Relaxed structures: MgAl2O4

In MgAl2O4, one Al atom in 20 was replaced by Co, Ni or As. All runs used one cell of 70 atoms, in which the atoms and the lattice relaxed.

As substituting for Al in MgAl2O4 (Cmcm), 1 in 20, relaxed in PBEsol:
70
Lattice="7.0008 4.6222 0.0014 7.0008 -4.6222 -0.0014 0 -0.0028 -9.4467" pbc="T T T"
Al 4.234 -1.196 -8.793
Al 7.005 -1.247 -8.773
Al 9.797 -1.247 -8.773
Al 5.567 3.426 -8.792
As 8.401 3.329 -8.631
O 5.583 -2.461 -8.419
O 8.401 -2.536 -8.414
O 6.958 2.058 -8.381
O 9.844 2.058 -8.381
O 4.218 2.162 -8.418
Mg 6.987 -3.558 -7.078
O 6.994 -0.474 -7.085
O 9.808 -0.474 -7.085
O 4.178 -0.441 -7.095
O 12.624 -0.441 -7.095
Mg 5.592 1.011 -7.083
Mg 11.21 1.011 -7.083
Mg 2.815 1.064 -7.077
O 1.4 -0.379 -6.884
Mg 8.401 0.94 -6.911
O 5.598 -2.503 -5.768
O 8.401 -2.492 -5.754
O 4.203 2.119 -5.767
O 7.007 2.13 -5.749
O 9.795 2.13 -5.749
Al 6.996 -1.252 -5.408
Al 9.806 -1.252 -5.408
Al 4.195 -1.242 -5.42
Al 5.606 3.38 -5.418
Al 8.401 3.376 -5.304
O 8.401 0.017 -4.773
O 2.815 -0.004 -4.671
O 5.605 -0.006 -4.747
O 11.197 -0.006 -4.747
O 13.987 -0.004 -4.671
Al 5.6 -3.383 -4.042
Al 8.401 -3.375 -4.023
Al 4.201 1.239 -4.041
Al 6.993 1.245 -4.026
Al 9.809 1.245 -4.026
O 4.206 -2.128 -3.694
O 7.002 -2.126 -3.692
O 9.8 -2.126 -3.692
O 5.595 2.494 -3.693
O 8.401 2.48 -3.665
Mg 5.606 -1.026 -2.404
Mg 11.196 -1.026 -2.404
O 7.001 0.417 -2.393
O 9.801 0.417 -2.393
O 4.238 0.463 -2.389
O 12.564 0.463 -2.389
Mg 2.821 -0.998 -2.32
Mg 8.401 -1.046 -2.328
O 1.4 0.44 -2.347
Mg 6.98 3.624 -2.318
O 4.178 -2.125 -1.051
O 7.006 -2.111 -1.055
O 9.796 -2.111 -1.055
O 8.401 2.374 -1.117
O 5.624 2.497 -1.05
Al 8.401 -3.397 -0.685
Al 5.573 -3.339 -0.727
Al 7.003 1.199 -0.724
Al 9.799 1.199 -0.724
Al 4.228 1.283 -0.725
O 2.988 0.087 -0.091
O 13.814 0.087 -0.091
O 5.652 0.005 -0.012
O 8.401 -0.031 -0.013
O 11.15 0.005 -0.012

As substituting for Al in MgAl2O4 (Cmcm), 1 in 20, relaxed in r2SCAN:
70
Lattice="6.9816 4.6107 -0.0005 6.9816 -4.6107 0.0005 0 0.0011 -9.4438" pbc="T T T"
Al 4.224 -1.172 -8.797
Al 6.985 -1.239 -8.771
Al 9.771 -1.239 -8.771
Al 5.55 3.439 -8.798
As 8.378 3.311 -8.596
O 8.378 -2.53 -8.412
O 5.56 -2.438 -8.419
O 6.96 2.074 -8.371
O 9.796 2.074 -8.371
O 4.214 2.173 -8.42
Mg 6.968 -3.545 -7.073
O 6.975 -0.47 -7.081
O 9.781 -0.47 -7.081
O 4.165 -0.433 -7.093
O 12.591 -0.433 -7.093
Mg 5.577 1.017 -7.092
Mg 11.179 1.017 -7.092
Mg 2.806 1.065 -7.074
O 1.396 -0.399 -6.88
Mg 8.378 0.93 -6.876
O 5.582 -2.492 -5.766
O 8.378 -2.485 -5.754
O 4.192 2.119 -5.767
O 6.986 2.128 -5.742
O 9.77 2.128 -5.742
Al 4.184 -1.238 -5.419
Al 6.976 -1.249 -5.408
Al 9.78 -1.249 -5.408
Al 5.59 3.373 -5.419
Al 8.378 3.366 -5.292
O 8.378 0.017 -4.78
O 2.805 -0.003 -4.676
O 5.589 -0.008 -4.743
O 11.167 -0.008 -4.743
O 13.951 -0.003 -4.676
Al 5.585 -3.376 -4.043
Al 8.378 -3.368 -4.018
Al 4.189 1.234 -4.043
Al 6.972 1.244 -4.021
Al 9.784 1.244 -4.021
O 4.197 -2.126 -3.695
O 6.984 -2.126 -3.695
O 9.772 -2.126 -3.695
O 5.578 2.484 -3.695
O 8.378 2.468 -3.668
Mg 5.591 -1.024 -2.423
Mg 11.165 -1.024 -2.423
O 6.983 0.411 -2.396
O 9.773 0.411 -2.396
O 4.23 0.464 -2.395
O 12.526 0.464 -2.395
Mg 8.378 -1.051 -2.315
Mg 2.814 -0.993 -2.291
O 1.396 0.438 -2.344
Mg 6.96 3.618 -2.292
O 6.986 -2.107 -1.053
O 9.77 -2.107 -1.053
O 8.378 2.352 -1.124
O 4.161 -2.123 -1.046
O 5.614 2.488 -1.047
Al 8.378 -3.399 -0.676
Al 5.555 -3.322 -0.733
Al 6.989 1.192 -0.731
Al 9.766 1.192 -0.731
Al 4.22 1.289 -0.733
O 3.008 0.098 -0.104
O 13.748 0.098 -0.104
O 5.65 0.015 -0.004
O 8.378 -0.036 -0.016
O 11.106 0.015 -0.004

As substituting for Al in MgAl2O4 (Cmcm), 1 in 20, relaxed in r2SCAN+rVV10:
70
Lattice="6.9686 4.6022 -0.0007 6.9686 -4.6022 0.0007 0 0.0015 -9.4235" pbc="T T T"
Al 4.215 -1.171 -8.777
Al 6.972 -1.236 -8.753
Al 9.752 -1.236 -8.753
Al 5.541 3.431 -8.778
As 8.362 3.308 -8.578
O 8.362 -2.525 -8.392
O 5.55 -2.436 -8.398
O 6.946 2.067 -8.352
O 9.779 2.067 -8.352
O 4.206 2.167 -8.399
Mg 6.955 -3.535 -7.061
O 6.961 -0.469 -7.067
O 9.763 -0.469 -7.067
O 4.157 -0.432 -7.077
O 12.568 -0.432 -7.077
Mg 5.566 1.017 -7.074
Mg 11.159 1.017 -7.074
Mg 2.801 1.067 -7.062
O 1.394 -0.396 -6.865
Mg 8.362 0.933 -6.871
O 5.571 -2.488 -5.755
O 4.185 2.114 -5.755
O 8.362 -2.482 -5.743
O 6.973 2.123 -5.733
O 9.752 2.123 -5.733
Al 4.176 -1.234 -5.407
Al 6.963 -1.246 -5.396
Al 9.762 -1.246 -5.396
Al 5.58 3.368 -5.408
Al 8.362 3.36 -5.282
O 8.362 0.017 -4.768
O 2.799 -0.003 -4.665
O 5.578 -0.007 -4.734
O 11.147 -0.007 -4.734
O 13.925 -0.003 -4.665
Al 5.575 -3.37 -4.033
Al 8.362 -3.363 -4.01
Al 4.181 1.232 -4.034
Al 6.959 1.24 -4.013
Al 9.765 1.24 -4.013
O 4.188 -2.12 -3.684
O 6.971 -2.12 -3.685
O 9.754 -2.12 -3.685
O 5.568 2.482 -3.685
O 8.362 2.465 -3.658
Mg 5.58 -1.025 -2.411
Mg 11.144 -1.025 -2.411
O 6.969 0.41 -2.39
O 9.755 0.41 -2.39
O 4.222 0.462 -2.389
O 12.503 0.462 -2.389
Mg 8.362 -1.052 -2.314
Mg 2.808 -0.995 -2.292
O 1.394 0.437 -2.34
Mg 6.948 3.608 -2.293
O 6.972 -2.102 -1.052
O 9.753 -2.102 -1.052
O 8.362 2.351 -1.125
O 4.153 -2.117 -1.045
O 5.603 2.485 -1.046
Al 8.362 -3.395 -0.675
Al 5.543 -3.317 -0.73
Al 6.977 1.191 -0.729
Al 9.748 1.191 -0.729
Al 4.213 1.285 -0.731
O 2.998 0.098 -0.101
O 13.727 0.098 -0.101
O 5.637 0.014 -0.006
O 8.362 -0.034 -0.014
O 11.088 0.014 -0.006

As substituting for Al in MgAl2O4 (Cmcm), 1 in 20, relaxed in HISS:
70
Lattice="6.9473 4.5859 -0.0019 6.9473 -4.5859 0.0019 0 0.004 -9.4002" pbc="T T T"
O 5.634 0.029 -9.395
O 11.039 0.029 -9.395
Al 4.207 -1.15 -8.762
Al 5.519 3.436 -8.764
Al 6.951 -1.23 -8.732
Al 9.722 -1.23 -8.732
As 8.337 3.296 -8.542
O 8.337 -2.519 -8.372
O 5.526 -2.413 -8.381
O 4.2 2.173 -8.383
O 6.953 2.093 -8.327
O 9.72 2.093 -8.327
O 4.145 -0.428 -7.059
O 12.529 -0.428 -7.059
Mg 5.551 1.017 -7.075
Mg 11.122 1.017 -7.075
Mg 6.934 -3.526 -7.034
O 6.941 -0.47 -7.047
O 9.733 -0.47 -7.047
Mg 2.792 1.06 -7.036
O 1.389 -0.432 -6.859
Mg 8.337 0.919 -6.829
O 5.555 -2.477 -5.738
O 8.337 -2.475 -5.728
O 4.172 2.109 -5.74
O 6.949 2.114 -5.713
O 9.725 2.114 -5.713
Al 4.164 -1.232 -5.393
Al 6.941 -1.243 -5.381
Al 9.732 -1.243 -5.381
Al 5.562 3.354 -5.395
Al 8.337 3.343 -5.263
O 8.337 0.013 -4.76
O 2.788 -0.002 -4.662
O 5.56 -0.011 -4.717
O 11.114 -0.011 -4.717
O 13.886 -0.002 -4.662
Al 5.557 -3.36 -4.028
Al 8.337 -3.353 -3.999
Al 4.169 1.226 -4.03
Al 6.937 1.237 -4.002
Al 9.737 1.237 -4.002
O 4.177 -2.116 -3.679
O 6.95 -2.119 -3.682
O 9.723 -2.119 -3.682
O 5.55 2.47 -3.681
O 8.337 2.45 -3.655
Mg 5.564 -1.018 -2.426
Mg 11.11 -1.018 -2.426
O 6.948 0.408 -2.387
O 9.726 0.408 -2.387
O 4.211 0.466 -2.388
O 12.462 0.466 -2.388
Mg 8.337 -1.051 -2.299
Mg 2.801 -0.986 -2.265
O 1.389 0.438 -2.33
Mg 6.926 3.6 -2.267
O 8.337 2.33 -1.124
O 4.137 -2.111 -1.037
O 6.951 -2.094 -1.044
O 9.722 -2.094 -1.044
O 5.59 2.474 -1.039
Al 8.337 -3.39 -0.664
Al 5.524 -3.297 -0.732
Al 6.961 1.185 -0.731
Al 9.713 1.185 -0.731
Al 4.202 1.289 -0.734
O 3.014 0.106 -0.108
O 13.66 0.106 -0.108
O 8.337 -0.036 -0.013
